Relaxed structures: Hg4SSeTe2

In Hg4SSeTe2, every Hg atom was replaced by Zn or Pb. Each began in the structure of Hg4SSeTe2, and the atoms and the lattice relaxed within its symmetry.

Pb4SSeTe2 (P3m1), unstable to distortion according to a learned potential, relaxed in PBE (VASP):
{"group": "P3m1", "cell": {"a": 5.345, "c": 25.932}, "sites": [["Pb", "1a", 0, 0, 0.1276], ["Pb", "1a", 0, 0, 0.3564], ["Pb", "1a", 0, 0, 0.6129], ["Pb", "1a", 0, 0, 0.8591], ["Pb", "1c", "2/3", "1/3", 0.2433], ["Pb", "1c", "2/3", "1/3", 0.4977], ["Pb", "1c", "2/3", "1/3", 0.7278], ["Pb", "1c", "2/3", "1/3", 0.9869], ["S", "1a", 0, 0, 0.237], ["S", "1c", "2/3", "1/3", 0.6066], ["Se", "1a", 0, 0, 0.7253], ["Se", "1c", "2/3", "1/3", 0.355], ["Te", "1a", 0, 0, 0.4793], ["Te", "1a", 0, 0, 0.9802], ["Te", "1c", "2/3", "1/3", 0.1089], ["Te", "1c", "2/3", "1/3", 0.85]]}

Pb4SSeTe2 (P3m1), held on the lattice of Hg4SSeTe2, relaxed in r2SCAN (VASP):
{"group": "P3m1", "cell": {"a": 4.471, "c": 29.291}, "sites": [["Pb", "1a", 0, 0, 0.1647], ["Pb", "1a", 0, 0, 0.3659], ["Pb", "1a", 0, 0, 0.5951], ["Pb", "1a", 0, 0, 0.8652], ["Pb", "1c", "2/3", "1/3", 0.0133], ["Pb", "1c", "2/3", "1/3", 0.2437], ["Pb", "1c", "2/3", "1/3", 0.5165], ["Pb", "1c", "2/3", "1/3", 0.7178], ["S", "1a", 0, 0, 0.2636], ["S", "1c", "2/3", "1/3", 0.6153], ["Se", "1a", 0, 0, 0.69], ["Se", "1c", "2/3", "1/3", 0.3388], ["Te", "1a", 0, 0, 0.4656], ["Te", "1a", 0, 0, 0.9666], ["Te", "1c", "2/3", "1/3", 0.114], ["Te", "1c", "2/3", "1/3", 0.818]]}

Pb4SSeTe2 (P3m1), held on the lattice of Hg4SSeTe2, relaxed in PBE (VASP):
{"group": "P3m1", "cell": {"a": 4.525, "c": 29.639}, "sites": [["Pb", "1a", 0, 0, 0.1644], ["Pb", "1a", 0, 0, 0.3663], ["Pb", "1a", 0, 0, 0.5954], ["Pb", "1a", 0, 0, 0.8655], ["Pb", "1c", "2/3", "1/3", 0.0137], ["Pb", "1c", "2/3", "1/3", 0.2438], ["Pb", "1c", "2/3", "1/3", 0.5163], ["Pb", "1c", "2/3", "1/3", 0.7181], ["S", "1a", 0, 0, 0.262], ["S", "1c", "2/3", "1/3", 0.6137], ["Se", "1a", 0, 0, 0.6901], ["Se", "1c", "2/3", "1/3", 0.3387], ["Te", "1a", 0, 0, 0.466], ["Te", "1a", 0, 0, 0.967], ["Te", "1c", "2/3", "1/3", 0.1143], ["Te", "1c", "2/3", "1/3", 0.8185]]}
